SnSiC3 (R-3m)

This crystal was derived from GeSiC3 (R-3m; itself made from C by substitution) by replacing Ge by Sn.

The geometry is from r2SCAN+rVV10 (our DFT code, 500 eV cutoff) under symmetry constraints. Values from rVV10 (our DFT code) follow a separate relaxation.

Computing times, on virtual CPUs of a shared AMD EPYC server
Method | k-points | One run
r2SCAN+rVV10 (our DFT code) | 12×12×12 | 88 s on 1 CPU
rVV10 (our DFT code) | 12×12×12 | 57 s on 1 CPU
r2SCAN-L (VASP) | 12×12×12 | not given
SCAN (VASP) | 12×12×12 | not given
HSE06 (our DFT code) | 11×11×11 | 32 s on 16 CPUs
One run is the wall time to compute the 10-atom cell from scratch, at fixed geometry with those k-points, plus any analysis of its bands, orbitals and charges, which differs between methods.

A machine-learned potential finds that this structure, once disturbed, distorts and gains at least 155 meV per atom. r2SCAN+rVV10: This metal's phonons change too much with the k-mesh or smearing to give. The formation energy's elemental references include diamond-cubic C. The density of states is a broadened average over interpolated bands, and can be 20% or more from the value at the Fermi level itself.

{"space_group": "R-3m (No. 166, hexagonal axes)", "abc_angstrom": [3.218, 3.218, 39.992], "angles": [90, 90, 120], "sites": [["C", "6c", 0, 0, 0.2109], ["C", "6c", 0, 0, 0.3774], ["C", "6c", 0, 0, 0.1742], ["Si", "6c", 0, 0, 0.0296], ["Sn", "6c", 0, 0, 0.4326]]}

Property | Method and value
Formation energy (eV/atom) | r2SCAN+rVV10 gives 0.782, rVV10 gives 0.803
Volume per atom (Å³) | r2SCAN+rVV10 gives 11.96, rVV10 gives 12.43
Density of states at E_F (states/eV per atom) | r2SCAN+rVV10 gives 0.11, rVV10 gives 0.12

It has no band gap in r2SCAN+rVV10. It has none in HSE06 either.

At 0 K, rVV10 finds it unstable, with imaginary vibration at the zone centre (down to 52i cm⁻¹). In r2SCAN+rVV10 it is unstable against its elements.